Relaxed structures: BaCu2Sb2Se6

Films of BaCu2Sb2Se6 with (010) faces were cut to different thicknesses. Each has the bulk's composition, and bare surfaces. Indices refer to the conventional cell of the ordered crystal (P-1). The in-plane lattice was held at the bulk's, and all atoms relaxed.

The (010) surface of BaCu2Sb2Se6 (P-1), 6.8 Å film, relaxed in HSE06:
11
Lattice="6.1124 0.0091 0 -2.5533 8.497 0 0 0 18.052" pbc="T T F"
Se 3.866 3.021 6.523
Sb 3.478 5.25 7.583
Cu -0.292 3.46 7.853
Se 0.788 5.657 7.89
Se -2.115 8.375 8.45
Ba 3.497 0.94 9.026
Se 0.443 1.994 9.602
Se 3.652 4.72 10.162
Cu -1.38 6.908 10.199
Sb 0.963 5.128 10.469
Se 0.575 7.356 11.529

The (010) surface of BaCu2Sb2Se6 (P-1), 6.8 Å film, relaxed in PBEsol:
11
Lattice="6.0276 -0.0008 0 -2.531 8.1616 0 0 0 18.052" pbc="T T F"
Se 3.934 2.82 6.468
Sb 3.505 5.043 7.584
Cu -0.308 3.403 7.923
Se 0.759 5.548 7.899
Se -2.11 7.994 8.431
Ba 3.447 0.897 9.026
Se 0.446 1.963 9.621
Cu -1.357 6.554 10.13
Se 3.604 4.408 10.153
Sb 0.858 4.913 10.468
Se 0.429 7.136 11.584

The (010) surface of BaCu2Sb2Se6 (P-1), 6.8 Å film, relaxed in r2SCAN:
11
Lattice="6.1287 0.0066 0 -2.5634 8.3811 0 0 0 18.052" pbc="T T F"
Se 3.947 2.912 6.477
Sb 3.538 5.145 7.547
Cu -0.328 3.482 7.876
Se 0.789 5.613 7.909
Se -2.133 8.219 8.48
Ba 3.506 0.926 9.026
Se 0.452 2.007 9.572
Se 3.659 4.62 10.143
Cu -1.352 6.744 10.176
Sb 0.91 5.088 10.505
Se 0.501 7.321 11.575

The (010) surface of BaCu2Sb2Se6 (P-1), 13.6 Å film, relaxed in HSE06:
22
Lattice="6.1124 0.0091 0 -2.5533 8.497 0 0 0 24.8607" pbc="T T F"
Se 3.668 2.982 6.484
Sb 3.248 5.201 7.572
Cu -0.474 3.41 7.791
Se 0.607 5.6 7.893
Se -2.307 8.297 8.382
Ba 3.303 0.855 8.914
Se 0.244 1.92 9.539
Cu -1.634 6.84 10.143
Se 3.449 4.622 10.164
Sb 0.828 4.913 10.521
Se 0.349 7.249 11.452
Se 1.476 4.059 13.409
Sb 0.997 6.396 14.339
Cu 3.459 4.468 14.718
Se -1.624 6.686 14.697
Se 4.134 0.891 15.321
Ba 1.075 1.956 15.947
Se 4.132 3.012 16.479
Se 1.218 5.709 16.968
Cu 2.299 7.898 17.07
Sb -1.423 6.108 17.289
Se -1.843 8.326 18.377

The (010) surface of BaCu2Sb2Se6 (P-1), 13.6 Å film, relaxed in PBEsol:
22
Lattice="6.0276 -0.0008 0 -2.531 8.1616 0 0 0 24.8607" pbc="T T F"
Se 3.895 2.845 6.45
Sb 3.438 5.041 7.629
Cu -0.317 3.404 7.864
Se 0.749 5.54 7.927
Se -2.106 7.945 8.405
Ba 3.444 0.871 8.937
Se 0.432 1.951 9.566
Cu -1.391 6.501 10.111
Se 3.591 4.345 10.215
Sb 0.919 4.742 10.555
Se 0.417 7.104 11.531
Se 1.366 3.75 13.329
Sb 0.863 6.112 14.306
Se -1.808 6.509 14.646
Cu 3.173 4.353 14.75
Se 3.881 0.741 15.295
Ba 0.87 1.821 15.924
Se 3.888 2.91 16.456
Se 1.034 5.314 16.933
Cu 2.099 7.45 16.997
Sb -1.656 5.813 17.232
Se -2.112 8.009 18.41

The (010) surface of BaCu2Sb2Se6 (P-1), 13.6 Å film, relaxed in r2SCAN:
22
Lattice="6.1287 0.0066 0 -2.5634 8.3811 0 0 0 24.8607" pbc="T T F"
Se 3.778 2.902 6.444
Sb 3.346 5.127 7.538
Cu -0.473 3.461 7.807
Se 0.649 5.583 7.884
Se -2.287 8.179 8.394
Ba 3.348 0.869 8.937
Se 0.287 1.97 9.513
Cu -1.587 6.725 10.113
Se 3.496 4.552 10.155
Sb 0.845 4.884 10.518
Se 0.312 7.218 11.485
Se 1.514 3.934 13.375
Sb 0.98 6.268 14.343
Cu 3.412 4.428 14.748
Se -1.67 6.6 14.706
Se 4.102 0.801 15.347
Ba 1.041 1.902 15.924
Se 4.113 2.973 16.467
Se 1.176 5.569 16.977
Cu 2.299 7.692 17.054
Sb -1.521 6.025 17.322
Se -1.953 8.25 18.417

The (010) surface of BaCu2Sb2Se6 (P-1), 20.4 Å film, relaxed in HSE06:
33
Lattice="6.1124 0.0091 0 -2.5533 8.497 0 0 0 31.6695" pbc="T T F"
Se 3.501 2.907 6.442
Sb 3.082 5.123 7.535
Cu -0.639 3.331 7.75
Se 0.443 5.521 7.847
Se 3.639 8.225 8.341
Ba 3.137 0.773 8.864
Se 0.079 1.842 9.498
Se 3.284 4.546 10.127
Cu -1.8 6.764 10.107
Sb 0.662 4.839 10.478
Se 0.189 7.178 11.408
Se 1.279 4.004 13.371
Sb 0.762 6.34 14.308
Cu 3.266 4.422 14.672
Se -1.823 6.632 14.72
Se 3.942 0.815 15.248
Ba 0.881 1.871 15.835
Se 3.934 2.936 16.422
Se 1.033 5.608 16.949
Cu 2.056 7.827 16.997
Sb -1.552 5.9 17.361
Se -2.07 8.236 18.299
Se -0.98 5.062 20.262
Sb -1.452 7.4 21.192
Se 2.038 7.702 21.542
Cu 1.01 5.475 21.562
Se 1.684 1.901 22.172
Ba 4.739 2.979 22.805
Se 1.683 4.024 23.329
Se -1.234 6.719 23.823
Cu 2.402 0.412 23.919
Sb 2.24 7.126 24.135
Se 4.374 0.845 25.227

The (010) surface of BaCu2Sb2Se6 (P-1), 20.4 Å film, relaxed in PBEsol:
33
Lattice="6.0276 -0.0008 0 -2.531 8.1616 0 0 0 31.6695" pbc="T T F"
Se 3.899 2.85 6.459
Sb 3.447 5.044 7.641
Cu -0.307 3.404 7.868
Se 0.758 5.543 7.917
Se -2.104 7.944 8.431
Ba 3.444 0.878 8.946
Se 0.433 1.957 9.58
Cu -1.389 6.507 10.145
Se 3.594 4.351 10.227
Sb 0.917 4.753 10.545
Se 0.436 7.111 11.543
Se 1.335 3.753 13.312
Sb 0.791 6.107 14.318
Cu 3.157 4.349 14.705
Se -1.839 6.502 14.705
Se 3.886 0.697 15.261
Ba 0.866 1.795 15.835
Se 3.874 2.892 16.409
Se 1.041 5.25 16.965
Cu 2.072 7.402 16.965
Sb -1.59 5.645 17.351
Se -2.134 7.999 18.357
Se -1.234 4.641 20.126
Sb -1.716 6.999 21.124
Se 1.635 7.401 21.443
Cu 0.59 5.245 21.524
Se 1.3 1.633 22.09
Ba 4.316 2.712 22.723
Se 1.306 3.808 23.238
Cu 2.04 0.187 23.801
Se -1.556 6.209 23.753
Sb 1.782 6.707 24.028
Se 3.862 0.74 25.211

The (010) surface of BaCu2Sb2Se6 (P-1), 20.4 Å film, relaxed in r2SCAN:
33
Lattice="6.1287 0.0066 0 -2.5634 8.3811 0 0 0 31.6695" pbc="T T F"
Se 3.91 2.941 6.44
Sb 3.478 5.157 7.555
Cu -0.326 3.482 7.788
Se 0.788 5.614 7.84
Se -2.157 8.196 8.4
Ba 3.479 0.896 8.921
Se 0.419 1.999 9.505
Cu -1.47 6.743 10.13
Se 3.609 4.573 10.177
Sb 0.943 4.91 10.485
Se 0.444 7.247 11.475
Se 1.365 3.91 13.342
Sb 0.819 6.249 14.332
Cu 3.287 4.412 14.663
Se -1.804 6.581 14.657
Se 3.943 0.753 15.272
Ba 0.883 1.845 15.835
Se 3.951 2.944 16.397
Se 1.007 5.491 17.013
Cu 2.045 7.666 17.007
Sb -1.616 5.823 17.337
Se -2.162 8.162 18.327
Se -1.241 4.825 20.194
Sb -1.74 7.162 21.184
Cu 0.673 5.329 21.539
Se 1.722 7.506 21.492
Se 1.347 1.692 22.165
Ba 4.416 2.801 22.748
Se 1.36 3.875 23.269
Se -1.586 6.458 23.829
Cu 2.092 0.208 23.881
Sb 1.854 6.921 24.115
Se 3.984 0.757 25.23
